Relaxed structures: Sr2Zn2As3

In Sr2Zn2As3, every Zn atom was replaced by Cd or Hg. Each began in the structure of Sr2Zn2As3, and the atoms and the lattice relaxed within its symmetry.

Sr2Cd2As3 (C2/m), relaxed in PBEsol (VASP):
{"group": "C2/m", "cell": {"a": 16.373, "b": 4.438, "c": 12.297, "beta": 126.52}, "sites": [["As", "4i", 0.0805, 0.5, 0.6184], ["As", "4i", 0.1249, 0, 0.9688], ["As", "4i", 0.1592, 0.5, 0.3134], ["Cd", "4i", 0.0456, 0.5, 0.8133], ["Cd", "4i", 0.0904, 0, 0.1569], ["Sr", "4i", 0.1058, 0, 0.4516], ["Sr", "4i", 0.2322, 0, 0.8306]]}

Sr2Hg2As3 (C2/m), relaxed in PBEsol (VASP):
{"group": "C2/m", "cell": {"a": 16.457, "b": 4.485, "c": 12.315, "beta": 127.35}, "sites": [["As", "4i", 0.0828, 0.5, 0.6164], ["As", "4i", 0.1232, 0, 0.9656], ["As", "4i", 0.162, 0.5, 0.3177], ["Hg", "4i", 0.0491, 0.5, 0.8122], ["Hg", "4i", 0.1063, 0, 0.1673], ["Sr", "4i", 0.0993, 0, 0.4419], ["Sr", "4i", 0.2334, 0, 0.8338]]}

Sr2Cd2As3 (C2/m), held on the lattice of Sr2Zn2As3, relaxed in r2SCAN (VASP):
{"group": "C2/m", "cell": {"a": 16.287, "b": 4.283, "c": 11.97, "beta": 126.33}, "sites": [["As", "4i", 0.0787, 0.5, 0.619], ["As", "4i", 0.1261, 0, 0.97], ["As", "4i", 0.1618, 0.5, 0.3192], ["Cd", "4i", 0.0427, 0.5, 0.8131], ["Cd", "4i", 0.0906, 0, 0.1572], ["Sr", "4i", 0.1061, 0, 0.4535], ["Sr", "4i", 0.2311, 0, 0.8285]]}

Sr2Cd2As3 (C2/m), held on the lattice of Sr2Zn2As3, relaxed in PBEsol (VASP):
{"group": "C2/m", "cell": {"a": 16.099, "b": 4.255, "c": 11.87, "beta": 126.51}, "sites": [["As", "4i", 0.0807, 0.5, 0.6197], ["As", "4i", 0.1272, 0, 0.9709], ["As", "4i", 0.1633, 0.5, 0.3221], ["Cd", "4i", 0.0436, 0.5, 0.813], ["Cd", "4i", 0.0905, 0, 0.1578], ["Sr", "4i", 0.1036, 0, 0.4506], ["Sr", "4i", 0.2315, 0, 0.8284]]}
